Hexagonal ZnBi2 from first principles

This crystal was built from TlBi2 (P6/mmm) by replacing Tl by Zn.

VASP relaxed the cell in PBE, with PBE PAW potentials (Zn, Bi_d), a 450 eV cutoff, Gaussian smearing of 0.1 eV. A copy was also relaxed with the machine-learned potential PET-OMAD-S.

Computing times, on virtual CPUs of a shared server
Method | k-points | One run
PBE (VASP) | 7×7×10 | 24 s on 1 CPU
r2SCAN (VASP) | 7×7×10 | 2 min on 1 CPU
PET-OMAD-S | n/a | under 1 s on 1 CPU
One run is the wall time to compute the 3-atom cell from scratch, at fixed geometry with those k-points, plus any analysis of its bands, orbitals and charges, which differs between methods.

A machine-learned potential finds that this structure, once disturbed, distorts and gains at least 104 meV per atom. The density of states is a broadened average over interpolated bands, and can be 20% or more from the value at the Fermi level itself. PBE: This metal's shear constants change too much with the k-mesh or smearing to give. The Fermi velocity is from interpolated bands, which at times puts it 10 to 20% too low.

The crystal is hexagonal, P6/mmm (No. 191), with a = 5.496 Å, c = 3.360 Å. Its sites are Zn 1a (0, 0, 0); Bi 2d (1/3, 2/3, 1/2).

Property | PBE | PET-OMAD-S
Formation energy (eV/atom) | 0.227 | 0.205
Volume per atom (Å³) | 29.30 | 27.56
Density of states at E_F (states/eV per atom) | 0.46 | n/a
Mean Fermi velocity (10⁵ m/s) | 10.6 | n/a

It has no band gap in PBE, and the states at the Fermi level are mainly Bi p.

At 0 K, PET-OMAD-S finds it unstable against strain. In PBE it is unstable against its elements.